Cd5Be3Se6Te2 (R3m)

Cd5Be3Se6Te2 was built from Cd5Zn3Se6Te2 (R3m; itself made from CdSe by substitution) by replacing Zn by Be.

Structure relaxed by r2SCAN in our DFT code. Also run on that structure: the hybrid HSE06 (our DFT code). Relaxed separately: PBEsol (our DFT code).

Computing times, on virtual CPUs of a shared AMD EPYC server
Method | k-points | One run
r2SCAN (our DFT code) | 7×7×7 | 3.7 min on 2 CPUs
r2SCAN (VASP) | 7×7×7 | not given
PBEsol (our DFT code) | 7×7×7 | 2.1 min on 2 CPUs
HSE06 (our DFT code) | 4×4×4 | 60 s on 8 CPUs
CAM-B3LYP (our DFT code) | 4×4×4 | 2.5 min on 8 CPUs
One run is the wall time to compute the 16-atom cell from scratch, at fixed geometry with those k-points, plus any analysis of its bands, orbitals and charges, which differs between methods.

Spin-orbit coupling is left out of the properties listed below, though the crystal holds Te.

Trigonal, R3m (No. 160, hexagonal axes), with a = 4.137 Å, c = 83.610 Å
Be 3a (0, 0, 0.8701), 3a (0, 0, 0.7481), 3a (0, 0, 0.3808)
Se 3a (0, 0, 0.6621), 3a (0, 0, 0.5294), 3a (0, 0, 0.1516), 3a (0, 0, 0.7743), 3a (0, 0, 0.4072), 3a (0, 0, 0.0399)
Cd 3a (0, 0, 0.0084), 3a (0, 0, 0.6311), 3a (0, 0, 0.2484), 3a (0, 0, 0.4979), 3a (0, 0, 0.1203)
Te 3a (0, 0, 0.2814), 3a (0, 0, 0.8989)

At 0 K, the machine-learned potential PET-MAD-S 1.6 finds no imaginary vibration in a supercell of 64 atoms.

Property | r2SCAN | HSE06 | PBEsol
Band gap (eV) | 0.50 | 0.85 | 0.02
Formation energy (eV/atom) | −0.604 | n/a | −0.445
Volume per atom (Å³) | 25.82 | n/a | 25.12
Harmonic-mean electron mass (m_e) | 0.130 | n/a | n/a
Harmonic-mean hole mass (m_e) | 0.32 | n/a | n/a

In r2SCAN the gap is direct; the valence edge is mainly Te p; the conduction edge is mainly Cd s and Se s. CAM-B3LYP typically makes a semiconductor's gap 2.5 eV too wide. The hybrid CAM-B3LYP in our DFT code disagrees on the band gap, giving 3.29 eV.